Relaxed structures: MgZn4Se3Te2

One point defect at a time was put into MgZn4Se3Te2: Se vacancy (next to 2 Mg and 2 Zn); Zn-on-Te antisite (next to 4 Zn). The perfect cell has 30 atoms. Its lattice was held, and the atoms relaxed.

A neutral Se vacancy (next to 2 Mg and 2 Zn) in MgZn4Se3Te2 (Cm), 30-atom cell, relaxed in r2SCAN:
29
Lattice="6.9152 -6.2715 -0.0117 6.9152 6.2715 -0.0117 -5.0442 0 8.9161" pbc="T T T"
Te 7.536 0.05 1.221
Te 7.536 4.131 1.221
Te 7.548 -4.181 1.285
Zn 3.293 2.09 1.665
Zn 3.212 -2.058 1.771
Zn 10.127 -0.033 1.759
Se 3.732 -4.181 3.042
Se 3.785 0.029 3.041
Se 3.785 4.152 3.041
Zn 6.147 -4.181 3.522
Zn 6.199 0.053 3.512
Zn 6.199 4.128 3.512
Te 6.847 -2.093 4.964
Te -0.068 0.003 4.976
Te 6.663 2.09 5.093
Mg 2.571 -4.181 5.374
Mg 2.678 -0.045 5.363
Mg 2.678 4.226 5.363
Se 3.183 -2.092 6.772
Se -3.732 0.002 6.783
Zn 5.61 -2.148 7.346
Zn 5.057 2.09 7.325
Zn -1.305 0.058 7.358
Zn 2.631 2.09 8.363
Se -0.735 -2.112 8.479
Se 6.181 0.021 8.467
Se -0.488 2.09 8.478
Zn 1.736 -2.097 8.806
Zn 8.652 0.007 8.794

A neutral Se vacancy (next to 2 Mg and 2 Zn) in MgZn4Se3Te2 (Cm), 30-atom cell, relaxed in PBEsol:
29
Lattice="6.8701 -6.2322 -0.0108 6.8701 6.2322 -0.0108 -5.0103 0 8.8722" pbc="T T T"
Te 7.48 0.04 1.204
Te 7.48 4.115 1.204
Te 7.536 -4.155 1.273
Zn 10.061 -0.037 1.75
Zn 3.325 2.077 1.676
Zn 3.191 -2.041 1.76
Se 3.726 -4.155 3.002
Se 3.756 0.028 3.042
Se 3.756 4.127 3.042
Zn 6.13 -4.155 3.506
Zn 6.162 0.051 3.492
Zn 6.162 4.104 3.492
Te 6.841 -2.078 4.931
Te -0.029 0 4.942
Te 6.598 2.077 5.077
Mg 2.556 -4.155 5.328
Mg 2.728 0.113 5.45
Mg 2.728 4.042 5.45
Se 3.174 -2.064 6.732
Se -3.696 -0.013 6.743
Zn 5.589 -2.115 7.275
Zn -1.282 0.038 7.286
Zn 4.945 2.077 7.287
Zn 2.327 2.077 8.34
Se -0.747 -2.119 8.42
Se 6.123 0.042 8.41
Se -0.432 2.077 8.405
Zn 1.727 -2.104 8.744
Zn 8.597 0.027 8.734

A neutral Zn-on-Te antisite (next to 4 Zn) in MgZn4Se3Te2 (Cm), 30-atom cell, relaxed in r2SCAN:
30
Lattice="6.9152 -6.2715 -0.0117 6.9152 6.2715 -0.0117 -5.0442 0 8.9161" pbc="T T T"
Zn 6.85 2.09 0.027
Te 7.511 -0.246 1.187
Te 7.511 4.427 1.187
Zn 7.714 -4.181 1.475
Zn 3.177 -2.076 1.715
Zn 10.092 -0.014 1.703
Zn 3.202 2.09 2.053
Se 3.95 -4.181 2.863
Se 3.822 -0.065 3.079
Se 3.822 4.246 3.079
Zn 6.245 -0.011 3.457
Zn 6.245 4.192 3.457
Zn 6.279 -4.181 3.713
Te 6.868 2.09 4.904
Te 6.866 -2.05 5.015
Te -0.049 -0.041 5.027
Mg 2.762 -4.181 5.17
Mg 2.704 -0.03 5.404
Mg 2.704 4.211 5.404
Se 3.206 -6.184 6.708
Se 3.206 -2.178 6.708
Se 3.093 2.09 6.779
Zn 5.487 2.09 7.214
Zn 5.59 -2.162 7.344
Zn -1.325 0.072 7.355
Se -0.736 -2.104 8.427
Se 6.179 0.014 8.415
Zn 1.618 -5.524 8.501
Zn 1.618 -2.838 8.501
Se -0.722 2.09 8.666

A neutral Zn-on-Te antisite (next to 4 Zn) in MgZn4Se3Te2 (Cm), 30-atom cell, relaxed in PBEsol:
30
Lattice="6.8701 -6.2322 -0.0108 6.8701 6.2322 -0.0108 -5.0103 0 8.8722" pbc="T T T"
Zn 6.803 2.077 0.035
Te 7.452 -0.265 1.168
Te 7.452 4.42 1.168
Zn 7.665 -4.155 1.522
Zn 3.146 -2.065 1.692
Zn 10.016 -0.012 1.682
Zn 3.219 2.077 2.027
Se 3.915 -4.155 2.827
Se 3.798 -0.07 3.045
Se 3.798 4.225 3.045
Zn 6.209 -0.011 3.434
Zn 6.209 4.166 3.434
Zn 6.221 -4.155 3.694
Te 6.815 2.077 4.878
Te 6.809 -2.032 4.991
Te -0.061 -0.045 5.002
Mg 2.75 -4.155 5.144
Mg 2.689 -0.029 5.372
Mg 2.689 4.183 5.372
Se 3.185 -2.163 6.695
Se -3.685 0.086 6.706
Se 3.07 2.077 6.764
Zn 5.458 2.077 7.181
Zn 5.555 -2.144 7.31
Zn -1.315 0.066 7.32
Se -0.723 -2.092 8.384
Se 6.147 0.014 8.373
Zn 1.62 -5.481 8.488
Zn 1.62 -2.828 8.488
Se -0.71 2.077 8.618

A neutral Zn-on-Te antisite (next to 4 Zn) in MgZn4Se3Te2 (Cm), 30-atom cell, relaxed in r2SCAN+D4:
30
Lattice="6.8879 -6.2472 -0.0122 6.8879 6.2472 -0.0122 -5.0251 0 8.8822" pbc="T T T"
Zn 6.816 2.082 0.027
Te 7.477 -0.256 1.174
Te 7.477 4.421 1.174
Zn 7.673 -4.165 1.47
Zn 3.162 -2.071 1.706
Zn 10.05 -0.012 1.694
Zn 3.18 2.082 2.059
Se 3.942 -4.165 2.844
Se 3.803 -0.068 3.067
Se 3.803 4.233 3.067
Zn 6.221 -0.015 3.441
Zn 6.221 4.18 3.441
Zn 6.274 -4.165 3.688
Te 6.844 2.082 4.879
Te 6.839 -2.041 5
Te -0.049 -0.042 5.013
Mg 2.756 -4.165 5.14
Mg 2.693 -0.032 5.384
Mg 2.693 4.196 5.384
Se 3.193 -6.157 6.681
Se 3.193 -2.172 6.681
Se 3.077 2.082 6.754
Zn 5.467 2.082 7.182
Zn 5.567 -2.156 7.319
Zn -1.32 0.073 7.331
Se -0.732 -2.096 8.393
Se 6.155 0.014 8.381
Zn 1.616 -5.51 8.476
Zn 1.616 -2.82 8.476
Se -0.727 2.082 8.644
